Relaxed structures: ZrNiSi2

Biaxial strain was applied to ZrNiSi2 in the (100) plane. Positive strain is tensile. Indices refer to the conventional cell of the ordered crystal (Pmc21). The atoms and the rest of the lattice relaxed, so that the only stress is the imposed one.

ZrNiSi2 (Pmc21), relaxed in PBEsol (VASP):
{"group": "Pmc2_1", "cell": {"a": 2.91, "b": 6.782, "c": 5.964}, "sites": [["Ni", "2b", 0.5, 0.4322, 0.4929], ["Si", "2a", 0, 0.343, 0.1787], ["Si", "2b", 0.5, 0.2576, 0.8263], ["Zr", "2a", 0, 0.0576, 0.5021]]}

ZrNiSi2 (Pmc21), +0.5% biaxial strain in the (100) plane, relaxed in r2SCAN (VASP):
{"group": "Pmc2_1", "cell": {"a": 2.935, "b": 6.848, "c": 5.994}, "sites": [["Ni", "2b", 0.5, 0.4354, 0.4945], ["Si", "2a", 0, 0.3425, 0.1771], ["Si", "2b", 0.5, 0.2572, 0.8268], ["Zr", "2a", 0, 0.0591, 0.5016]]}

ZrNiSi2 (Pmc21), +0.5% biaxial strain in the (100) plane, relaxed in PBEsol (VASP):
{"group": "Pmc2_1", "cell": {"a": 2.896, "b": 6.816, "c": 5.994}, "sites": [["Ni", "2b", 0.5, 0.4329, 0.4932], ["Si", "2a", 0, 0.3422, 0.1791], ["Si", "2b", 0.5, 0.2578, 0.8258], ["Zr", "2a", 0, 0.0578, 0.5019]]}

ZrNiSi2 (Pmc21), +1% biaxial strain in the (100) plane, relaxed in r2SCAN (VASP):
{"group": "Pmc2_1", "cell": {"a": 2.921, "b": 6.882, "c": 6.024}, "sites": [["Ni", "2b", 0.5, 0.436, 0.4948], ["Si", "2a", 0, 0.3416, 0.1774], ["Si", "2b", 0.5, 0.2575, 0.8264], ["Zr", "2a", 0, 0.0592, 0.5015]]}

ZrNiSi2 (Pmc21), +1% biaxial strain in the (100) plane, relaxed in PBEsol (VASP):
{"group": "Pmc2_1", "cell": {"a": 2.883, "b": 6.85, "c": 6.024}, "sites": [["Ni", "2b", 0.5, 0.4335, 0.4935], ["Si", "2a", 0, 0.3414, 0.1793], ["Si", "2b", 0.5, 0.258, 0.8254], ["Zr", "2a", 0, 0.0579, 0.5018]]}

ZrNiSi2 (Pmc21), +1.5% biaxial strain in the (100) plane, relaxed in r2SCAN (VASP):
{"group": "Pmc2_1", "cell": {"a": 2.907, "b": 6.916, "c": 6.054}, "sites": [["Ni", "2b", 0.5, 0.4367, 0.495], ["Si", "2a", 0, 0.3408, 0.1776], ["Si", "2b", 0.5, 0.2577, 0.8259], ["Zr", "2a", 0, 0.0593, 0.5014]]}

ZrNiSi2 (Pmc21), +1.5% biaxial strain in the (100) plane, relaxed in PBEsol (VASP):
{"group": "Pmc2_1", "cell": {"a": 2.87, "b": 6.884, "c": 6.054}, "sites": [["Ni", "2b", 0.5, 0.4342, 0.4938], ["Si", "2a", 0, 0.3407, 0.1796], ["Si", "2b", 0.5, 0.2582, 0.825], ["Zr", "2a", 0, 0.0581, 0.5017]]}

ZrNiSi2 (Pmc21), +1.5% biaxial strain in the (100) plane, other dimensions held, relaxed in r2SCAN (VASP):
{"group": "Pmc2_1", "cell": {"a": 2.951, "b": 6.916, "c": 6.054}, "sites": [["Ni", "2b", 0.5, 0.4373, 0.4955], ["Si", "2a", 0, 0.3423, 0.1775], ["Si", "2b", 0.5, 0.2568, 0.8259], ["Zr", "2a", 0, 0.0598, 0.5011]]}

ZrNiSi2 (Pmc21), +1.5% biaxial strain in the (100) plane, other dimensions held, relaxed in PBEsol (VASP):
{"group": "Pmc2_1", "cell": {"a": 2.911, "b": 6.884, "c": 6.054}, "sites": [["Ni", "2b", 0.5, 0.4345, 0.494], ["Si", "2a", 0, 0.3421, 0.1796], ["Si", "2b", 0.5, 0.2576, 0.8249], ["Zr", "2a", 0, 0.0584, 0.5015]]}
